Relaxed structures: MgSc3Pt2

In MgSc3Pt2, every Sc atom was replaced by Zr or Hf. Each began in the structure of MgSc3Pt2, and the atoms and the lattice relaxed within its symmetry.

MgSc3Pt2 (P4/mmm), relaxed in MS-PBEl (VASP):
{"group": "P4/mmm", "cell": {"a": 3.401, "c": 10.084}, "sites": [["Mg", "1d", 0.5, 0.5, 0.5], ["Pt", "2h", 0.5, 0.5, 0.159], ["Sc", "1a", 0, 0, 0], ["Sc", "2g", 0, 0, 0.3083]]}

MgZr3Pt2 (P4/mmm), unstable to distortion according to a learned potential, relaxed in PBEsol (VASP):
{"group": "P4/mmm", "cell": {"a": 3.512, "c": 9.196}, "sites": [["Mg", "1d", 0.5, 0.5, 0.5], ["Pt", "2h", 0.5, 0.5, 0.164], ["Zr", "1a", 0, 0, 0], ["Zr", "2g", 0, 0, 0.3163]]}

MgZr3Pt2 (P4/mmm), unstable to distortion according to a learned potential, relaxed in MS-PBEl (VASP):
{"group": "P4/mmm", "cell": {"a": 3.529, "c": 9.311}, "sites": [["Mg", "1d", 0.5, 0.5, 0.5], ["Pt", "2h", 0.5, 0.5, 0.1633], ["Zr", "1a", 0, 0, 0], ["Zr", "2g", 0, 0, 0.315]]}

MgHf3Pt2 (P4/mmm), unstable to distortion according to a learned potential, relaxed in PBEsol (VASP):
{"group": "P4/mmm", "cell": {"a": 3.466, "c": 9.191}, "sites": [["Hf", "1a", 0, 0, 0], ["Hf", "2g", 0, 0, 0.318], ["Mg", "1d", 0.5, 0.5, 0.5], ["Pt", "2h", 0.5, 0.5, 0.165]]}

MgHf3Pt2 (P4/mmm), unstable to distortion according to a learned potential, relaxed in MS-PBEl (VASP):
{"group": "P4/mmm", "cell": {"a": 3.478, "c": 9.247}, "sites": [["Hf", "1a", 0, 0, 0], ["Hf", "2g", 0, 0, 0.3162], ["Mg", "1d", 0.5, 0.5, 0.5], ["Pt", "2h", 0.5, 0.5, 0.1644]]}

MgHf3Pt2 (P4/mmm), unstable to distortion according to a learned potential, relaxed in optB88-vdW (SIESTA):
{"group": "P4/mmm", "cell": {"a": 3.511, "c": 9.233}, "sites": [["Hf", "1a", 0, 0, 0], ["Hf", "2g", 0, 0, 0.3201], ["Mg", "1d", 0.5, 0.5, 0.5], ["Pt", "2h", 0.5, 0.5, 0.1674]]}
